Relaxed structures: LiBiGe2O6

In LiBiGe2O6, every Ge atom was replaced by Ti, Zr, Nb or Hf. Each began in the structure of LiBiGe2O6, and the atoms and the lattice relaxed within its symmetry.

LiBiZr2O6 (P4/mmm), held on the lattice of LiBiGe2O6, relaxed in PBE:
{"group": "P4/mmm", "cell": {"a": 3.773, "c": 7.675}, "sites": [["Bi", "1a", 0, 0, 0], ["Li", "1b", 0, 0, 0.5], ["O", "1c", 0.5, 0.5, 0], ["O", "1d", 0.5, 0.5, 0.5], ["O", "4i", 0, 0.5, 0.2144], ["Zr", "2h", 0.5, 0.5, 0.2575]]}
